Relaxed structures: BaPbTi2O6

Biaxial strain was applied to BaPbTi2O6 in the (100) plane. Positive strain is tensile. Indices refer to the conventional cell of the ordered crystal (Pmm2). On the tetragonal axes of the simpler crystal in which Pb and Ba aren't told apart, (100) is of the type {100}. The atoms and the rest of the lattice relaxed, so that the only stress is the imposed one.

BaPbTi2O6 (Pmm2), relaxed in PBE (ABINIT):
{"group": "Pmm2", "cell": {"a": 3.897, "b": 7.784, "c": 4.608}, "sites": [["Ba", "1a", 0, 0, 0.0416], ["O", "1c", 0.5, 0, 0.4764], ["O", "1d", 0.5, 0.5, 0.4439], ["O", "2g", 0, 0.2525, 0.4598], ["O", "2h", 0.5, 0.2477, 0.9312], ["Pb", "1b", 0, 0.5, 0.1162], ["Ti", "2h", 0.5, 0.25, 0.55]]}

BaPbTi2O6 (Pmm2), -3% biaxial strain in the (100) plane, relaxed in PBE (ABINIT):
{"group": "Pmm2", "cell": {"a": 3.986, "b": 7.551, "c": 4.469}, "sites": [["Ba", "1a", 0, 0, 0.0308], ["O", "1c", 0.5, 0, 0.4676], ["O", "1d", 0.5, 0.5, 0.4344], ["O", "2g", 0, 0.2533, 0.474], ["O", "2h", 0.5, 0.25, 0.9422], ["Pb", "1b", 0, 0.5, 0.1006], ["Ti", "2h", 0.5, 0.2516, 0.547]]}

BaPbTi2O6 (Pmm2), -1.5% biaxial strain in the (100) plane, relaxed in PBE (ABINIT):
{"group": "Pmm2", "cell": {"a": 3.941, "b": 7.667, "c": 4.538}, "sites": [["Ba", "1a", 0, 0, 0.036], ["O", "1c", 0.5, 0, 0.4724], ["O", "1d", 0.5, 0.5, 0.4393], ["O", "2g", 0, 0.2528, 0.4667], ["O", "2h", 0.5, 0.249, 0.9367], ["Pb", "1b", 0, 0.5, 0.1083], ["Ti", "2h", 0.5, 0.2509, 0.5485]]}

BaPbTi2O6 (Pmm2), +1.5% biaxial strain in the (100) plane, relaxed in PBE (ABINIT):
{"group": "Pmm2", "cell": {"a": 3.856, "b": 7.901, "c": 4.676}, "sites": [["Ba", "1a", 0, 0, 0.047], ["O", "1c", 0.5, 0, 0.4795], ["O", "1d", 0.5, 0.5, 0.4481], ["O", "2g", 0, 0.2521, 0.4532], ["O", "2h", 0.5, 0.2459, 0.9259], ["Pb", "1b", 0, 0.5, 0.1243], ["Ti", "2h", 0.5, 0.2488, 0.5513]]}

BaPbTi2O6 (Pmm2), +3% biaxial strain in the (100) plane, relaxed in PBE (ABINIT):
{"group": "Pmm2", "cell": {"a": 3.817, "b": 8.018, "c": 4.745}, "sites": [["Ba", "1a", 0, 0, 0.0523], ["O", "1c", 0.5, 0, 0.4814], ["O", "1d", 0.5, 0.5, 0.452], ["O", "2g", 0, 0.2516, 0.4474], ["O", "2h", 0.5, 0.2434, 0.9205], ["Pb", "1b", 0, 0.5, 0.1331], ["Ti", "2h", 0.5, 0.2473, 0.5526]]}

BaPbTi2O6 (Pmm2), +3% biaxial strain in the (100) plane, other dimensions held, relaxed in PBE (ABINIT):
{"group": "Pmm2", "cell": {"a": 3.897, "b": 8.018, "c": 4.745}, "sites": [["Ba", "1a", 0, 0, 0.0521], ["O", "1c", 0.5, 0, 0.4736], ["O", "1d", 0.5, 0.5, 0.45], ["O", "2g", 0, 0.2517, 0.4524], ["O", "2h", 0.5, 0.2405, 0.9176], ["Pb", "1b", 0, 0.5, 0.1419], ["Ti", "2h", 0.5, 0.2463, 0.5511]]}
